Relaxed structures: NiAs2O6

Films of NiAs2O6 with (11-20) faces were cut to different thicknesses. Each has the bulk's composition, and bare surfaces. Indices refer to the conventional cell of the ordered crystal (P-31m). The in-plane lattice was held at the bulk's, and all atoms relaxed.

The (11-20) surface of NiAs2O6 (P-31m), 4.9 Å film, spin-polarized, relaxed in PBE (VASP):
18
Lattice="4.4822 0 0 0 8.4021 0 0 0 17.1764" pbc="T T F"
O 3.304 2.671 6.477
O 3.304 5.731 6.477
O 3.328 0 6.574
As 2.564 1.435 7.418
As 2.564 6.967 7.418
Ni 4.071 4.201 7.465
O 1.318 0 7.883
O 1.197 2.676 8.114
O 1.197 5.726 8.114
O 3.285 1.525 9.063
O 3.285 6.877 9.063
O 3.165 4.201 9.294
Ni 0.411 0 9.711
As 1.918 2.766 9.759
As 1.918 5.636 9.759
O 1.154 4.201 10.602
O 1.178 1.53 10.7
O 1.178 6.872 10.7

The (11-20) surface of NiAs2O6 (P-31m), 7.3 Å film, spin-polarized, relaxed in PBE (VASP):
27
Lattice="4.4822 0 0 0 8.4021 0 0 0 19.6019" pbc="T T F"
O 3.055 2.574 6.33
O 3.055 5.828 6.33
O 3.151 0 6.53
Ni 3.534 4.201 7.084
As 2.373 1.392 7.41
As 2.373 7.01 7.41
O 1.167 0 7.88
O 1.262 2.609 8.261
O 1.262 5.793 8.261
O 3.32 1.453 8.953
O 3.32 6.949 8.953
O 3.252 4.201 9.081
Ni 0 0 9.801
As 2.241 2.775 9.801
As 2.241 5.627 9.801
O 1.23 4.201 10.521
O 1.162 1.453 10.649
O 1.162 6.949 10.649
O 3.22 2.609 11.341
O 3.22 5.793 11.341
O 3.315 0 11.721
As 2.109 1.392 12.192
As 2.109 7.01 12.192
Ni 0.948 4.201 12.518
O 1.332 0 13.072
O 1.427 2.574 13.272
O 1.427 5.828 13.272

The (11-20) surface of NiAs2O6 (P-31m), 9.7 Å film, spin-polarized, relaxed in PBE (VASP):
36
Lattice="4.4822 0 0 0 8.4021 0 0 0 22.0274" pbc="T T F"
O 3.069 2.567 6.329
O 3.069 5.835 6.329
O 3.192 0 6.553
Ni 3.525 4.201 7.071
As 2.403 1.389 7.422
As 2.403 7.014 7.422
O 1.201 0 7.894
O 1.248 2.583 8.237
O 1.248 5.819 8.237
O 3.33 1.473 8.976
O 3.33 6.929 8.976
O 3.207 4.201 9.061
Ni 0.055 0 9.813
As 2.186 2.789 9.786
As 2.186 5.613 9.786
O 1.162 4.201 10.445
O 1.231 1.485 10.701
O 1.231 6.917 10.701
O 3.251 2.716 11.326
O 3.251 5.686 11.326
O 3.321 0 11.582
As 2.296 1.412 12.241
Ni 4.428 4.201 12.215
As 2.296 6.99 12.241
O 1.275 0 12.966
O 1.153 2.728 13.052
O 1.153 5.674 13.052
O 3.234 1.618 13.79
O 3.234 6.785 13.79
O 3.281 4.201 14.133
As 2.08 2.813 14.606
As 2.08 5.59 14.606
Ni 0.957 0 14.956
O 1.29 4.201 15.475
O 1.413 1.634 15.698
O 1.413 6.768 15.698
